Crystal record: LaYZn4Ga4 (Cmmm)

LaYZn4Ga4 was modelled from YZn2Ga2 (I4/mmm) by replacing 50% of the Y by La in an ordered pattern.

We optimised the atoms and lattice with plane-wave r2SCAN in VASP, keeping the symmetry. For comparison we relaxed it with PBEsol (VASP), the machine-learned potential PET-OMat-S and SOGGA11 (VASP).

Computing times, on virtual CPUs of a shared AMD EPYC server
Method | k-points | One run
r2SCAN (VASP) | 6×6×6 | not given
r2SCAN (GPAW) | 6×6×6 | 3.5 min on 8 CPUs
PBEsol (VASP) | 6×6×6 | not given
SOGGA11 (VASP) | 6×6×6 | not given
PET-OMat-S | n/a | under 1 s on 1 CPU
One run is the wall time to compute the 10-atom cell from scratch, at fixed geometry with those k-points, plus any analysis of its bands, orbitals and charges, which differs between methods.

SOGGA11 is a GGA of the Minnesota family, which keeps the gradient expansion to second order and was otherwise fitted to molecules. The density of states is a broadened average over interpolated bands, and can be 20% or more from the value at the Fermi level itself.

The crystal is orthorhombic (Cmmm). Its primitive cell in fractional coordinates:
a, b, c = 5.921, 5.93, 6.098 Å; α, β, γ = 90°, 60.96°, 90°
Zn 0.8873 0.5 0.2253
Zn 0.3866 0 0.2267
Zn 0.6134 0 0.7733
Zn 0.1127 0.5 0.7747
Ga 0.5 0.7473 0.5
Ga 0 0.2527 0.5
Ga 0 0.7473 0.5
Ga 0.5 0.2527 0.5
La 0 0 0
Y 0.5 0.5 0

Property | Method and value
Formation energy (eV/atom) | r2SCAN gives −0.511, PBEsol gives −0.477, PET-OMat-S gives −0.455, SOGGA11 gives −0.474
Volume per atom (Å³) | r2SCAN gives 18.72, PBEsol gives 18.29, PET-OMat-S gives 19.36, SOGGA11 gives 20.14
Bulk modulus (GPa) | PET-OMat-S gives 72
Density of states within 0.4 eV of E_F (states/eV per atom) | r2SCAN gives 0.30, PBEsol gives 0.31, SOGGA11 gives 0.34

It has no band gap in r2SCAN.

At 0 K, PET-OMat-S finds no imaginary vibration in a supercell of 80 atoms. Its r2SCAN energy of mixing from YZn2Ga2 and LaZn2Ga2 in the I4/mmm structure is +5 meV/atom.